Relaxed structures: Cu2InAlO4

One point defect at a time was put into Cu2InAlO4: O vacancy (next to 1 Cu); In vacancy; Cu-on-In antisite. The perfect cell has 32 atoms. Its lattice was held, and the atoms relaxed.

A neutral O vacancy (next to 1 Cu) in Cu2InAlO4 (P-3m1), 32-atom cell, relaxed in PBEsol (VASP):
{"group": "P3m1", "cell": {"a": 6.137, "c": 11.536}, "sites": [["Al", "1b", "1/3", "2/3", 0.501], ["Al", "3d", 0.3323, 0.1661, 0.4984], ["Cu", "1a", 0, 0, 0.2405], ["Cu", "1c", "2/3", "1/3", 0.7456], ["Cu", "3d", 0.0158, 0.5079, 0.2623], ["Cu", "3d", 0.1591, 0.3182, 0.7372], ["In", "1b", "1/3", "2/3", 0.9883], ["In", "3d", 0.3208, 0.1604, 0.0104], ["O", "1a", 0, 0, 0.4124], ["O", "1c", "2/3", "1/3", 0.5813], ["O", "1c", "2/3", "1/3", 0.9089], ["O", "3d", 0.0117, 0.5058, 0.1043], ["O", "3d", 0.1628, 0.3255, 0.8959], ["O", "3d", 0.1649, 0.3297, 0.5767], ["O", "3d", 0.5, 0.0001, 0.4215]]}

A neutral In vacancy in Cu2InAlO4 (P-3m1), 32-atom cell, spin-polarized, relaxed in PBEsol (VASP):
{"group": "P-3m1", "cell": {"a": 6.137, "c": 11.536}, "sites": [["Al", "1b", 0, 0, 0.5], ["Al", "3f", 0, 0.5, 0.5], ["Cu", "2d", "1/3", "2/3", 0.7386], ["Cu", "6i", 0.1856, 0.3712, 0.2602], ["In", "3e", 0, 0.5, 0], ["O", "2d", "1/3", "2/3", 0.5786], ["O", "2d", "1/3", "2/3", 0.8949], ["O", "6i", 0.1671, 0.3342, 0.4212], ["O", "6i", 0.173, 0.3459, 0.1079]]}

A neutral Cu-on-In antisite in Cu2InAlO4 (P-3m1), 32-atom cell, spin-polarized, relaxed in PBEsol (VASP):
{"group": "P-3m1", "cell": {"a": 6.137, "c": 11.536}, "sites": [["Al", "1b", 0, 0, 0.5], ["Al", "3f", 0, 0.5, 0.5], ["Cu", "1a", 0, 0, 0], ["Cu", "2d", "1/3", "2/3", 0.7382], ["Cu", "6i", 0.162, 0.3241, 0.2582], ["In", "3e", 0, 0.5, 0], ["O", "2d", "1/3", "2/3", 0.5777], ["O", "2d", "1/3", "2/3", 0.8964], ["O", "6i", 0.1591, 0.3182, 0.1001], ["O", "6i", 0.1663, 0.3325, 0.42]]}
